Crystal record: BaRuCdH6 (Cm)

The starting structure is a calculated one from the Alexandria database (agm005096508).

Structure relaxed by r2SCAN in our DFT code. Also run on that structure: the hybrid HSE06 (Quantum ESPRESSO). Relaxed separately: PBEsol (our DFT code).

Computing times, on virtual CPUs of a shared AMD EPYC server
Method | k-points | One run
r2SCAN (our DFT code) | 6×6×5 | 53 s on 1 CPU
PBEsol (our DFT code) | 6×6×5 | 31 s on 1 CPU
MS2 (GPAW) | 6×6×5 | not given
MVS (VASP) | 6×6×5 | not given
HSE06 (Quantum ESPRESSO) | 3×3×3 | not given
DD-PBE0 (VASP) | 3×3×3 | not given
RPA@r2SCAN (VASP) | n/a | not given
PBEsol+DMFT (w2dynamics) | 8×8×6 | not given
One run is the wall time to compute the 9-atom cell from scratch, at fixed geometry with those k-points, plus any analysis of its bands, orbitals and charges, which differs between methods. One run of DD-PBE0 (VASP) leaves out the run for its permittivity. The RPA's time for a cell covers about twenty starts of its program, on the primitive cell and several k-meshes, which count as one run. DMFT's k-points and times are for primitive cells, which can have fewer atoms, and one run covers its bands and all the iterations of its loop.

The HSE06 k-mesh misses a band edge, which was reached by a step of 0.47 eV along the r2SCAN bands.

data_BaRuCdH6
_symmetry_space_group_name_H-M 'Cm'
_symmetry_Int_Tables_number 8
_cell_length_a 8.355
_cell_length_b 5.063
_cell_length_c 5.177
_cell_angle_alpha 90
_cell_angle_beta 94.2
_cell_angle_gamma 90
loop_
_atom_site_label
_atom_site_fract_x
_atom_site_fract_y
_atom_site_fract_z
H1 0.0907 0 0.494
H2 0.4673 0 0.7374
H3 0.2576 0.2221 0.793
H4 0.3069 0.2253 0.3142
Ru1 0.2863 0 0.5569
Cd1 0.6441 0 0.5138
Ba1 0.001 0 0.0011

Cd has 5 H at 1.94 to 2.25 Å.

Property | r2SCAN | HSE06 | PBEsol
Band gap (eV) | 1.23 | 1.80 | 0.84
Formation energy (eV/atom) | −0.336 | n/a | −0.313
Volume per atom (Å³) | 12.13 | n/a | 11.67
Mean static permittivity | 17.8 | n/a | n/a
Bulk modulus (GPa) | n/a | n/a | 52
Harmonic-mean electron mass (m_e) | 0.962 | n/a | 1.001

In r2SCAN the gap is indirect; the valence edge is mainly Ru d and H s. Dynamical mean-field theory (PBEsol+DMFT in w2dynamics; U = 4.7 eV and J = 0.62 eV on Ru d) describes the paramagnet at 600 K. Such results depend on U and J, and a gap is typically 0.6 eV off. The paramagnet is an insulator, whose states are 77% Ru d just below the gap and 24% just above. It has a gap of about 1.0 eV and no large unscreened d moment.

At 0 K, r2SCAN finds no imaginary vibration at the zone centre. The RPA's numerical error is about 5 meV per atom in a crystal with a clear gap and 15 in one without, or at times three times that, so it doesn't resolve smaller differences. In RPA@r2SCAN (VASP), at the r2SCAN geometry, this crystal's formation energy from the elements is −0.247 eV/atom.